Relaxed structures: KF

Hydrostatic pressure was applied to KF. The atoms and the lattice relaxed at each pressure.

KF (Fm-3m), relaxed in PBEsol (GPAW):
{"group": "Fm-3m", "cell": {"a": 5.3}, "sites": [["F", "4b", 0, 0, 0.5], ["K", "4a", 0, 0, 0]]}

KF (Fm-3m), relaxed in WC (ABINIT):
{"group": "Fm-3m", "cell": {"a": 5.331}, "sites": [["F", "4b", 0, 0, 0.5], ["K", "4a", 0, 0, 0]]}

KF (Fm-3m), at 3 GPa, relaxed in PBEsol (GPAW):
{"group": "Fm-3m", "cell": {"a": 5.171}, "sites": [["F", "4b", 0, 0, 0.5], ["K", "4a", 0, 0, 0]]}

KF (Fm-3m), at 3 GPa, relaxed in WC (ABINIT):
{"group": "Fm-3m", "cell": {"a": 5.193}, "sites": [["F", "4b", 0, 0, 0.5], ["K", "4a", 0, 0, 0]]}

KF (Fm-3m), at 6 GPa, relaxed in PBEsol (GPAW):
{"group": "Fm-3m", "cell": {"a": 5.077}, "sites": [["F", "4b", 0, 0, 0.5], ["K", "4a", 0, 0, 0]]}

KF (Fm-3m), at 6 GPa, relaxed in WC (ABINIT):
{"group": "Fm-3m", "cell": {"a": 5.095}, "sites": [["F", "4b", 0, 0, 0.5], ["K", "4a", 0, 0, 0]]}

KF (Fm-3m), at 9 GPa, relaxed in PBEsol (GPAW):
{"group": "Fm-3m", "cell": {"a": 5.003}, "sites": [["F", "4b", 0, 0, 0.5], ["K", "4a", 0, 0, 0]]}

KF (Fm-3m), at 9 GPa, relaxed in WC (ABINIT):
{"group": "Fm-3m", "cell": {"a": 5.019}, "sites": [["F", "4b", 0, 0, 0.5], ["K", "4a", 0, 0, 0]]}
